Relaxed structures: WSe2

One point defect at a time was put into strained WSe2: W vacancy; Se interstitial; F interstitial. The perfect cell has 24 atoms. Its lattice was held, and the atoms relaxed.

WSe2 (P63/mmc), under +2.4% of biaxial strain in the (0001) plane, relaxed in PBE+D3(BJ) (VASP):
{"group": "P6_3/mmc", "cell": {"a": 3.356, "c": 12.691}, "sites": [["Se", "4f", "1/3", "2/3", 0.6193], ["W", "2c", "1/3", "2/3", 0.25]]}

A neutral W vacancy in WSe2 (P63/mmc), under +2.4% of biaxial strain in the (0001) plane, 24-atom cell, spin-polarized, relaxed in PBE+D3(BJ) (VASP):
{"group": "P-6m2", "cell": {"a": 6.712, "c": 12.691}, "sites": [["Se", "2g", 0, 0, 0.1306], ["Se", "2h", "1/3", "2/3", 0.372], ["Se", "6n", 0.3331, 0.1666, 0.371], ["Se", "6n", 0.5, 0, 0.1309], ["W", "1c", "1/3", "2/3", 0], ["W", "3j", 0.3335, 0.1667, 0], ["W", "3k", 0.5041, 0.0083, 0.5]]}

A neutral Se interstitial in WSe2 (P63/mmc), under +2.4% of biaxial strain in the (0001) plane, 24-atom cell, spin-polarized, relaxed in PBE+D3(BJ) (VASP):
{"group": "P-3m1", "cell": {"a": 6.712, "c": 12.691}, "sites": [["Se", "1a", 0, 0, 0], ["Se", "2d", "1/3", "2/3", 0.1336], ["Se", "2d", "1/3", "2/3", 0.3964], ["Se", "6i", 0.1644, 0.3288, 0.6026], ["Se", "6i", 0.1708, 0.3416, 0.8592], ["W", "2d", "1/3", "2/3", 0.7256], ["W", "6i", 0.168, 0.336, 0.267]]}

A neutral F interstitial in WSe2 (P63/mmc), under +2.4% of biaxial strain in the (0001) plane, 24-atom cell, relaxed in PBE+D3(BJ) (VASP):
{"group": "P-3m1", "cell": {"a": 6.712, "c": 12.691}, "sites": [["F", "1a", 0, 0, 0], ["Se", "2d", "1/3", "2/3", 0.6077], ["Se", "2d", "1/3", "2/3", 0.8666], ["Se", "6i", 0.1666, 0.3332, 0.3931], ["Se", "6i", 0.1675, 0.3351, 0.1337], ["W", "2c", 0, 0, 0.2644], ["W", "6i", 0.0021, 0.5011, 0.2649]]}
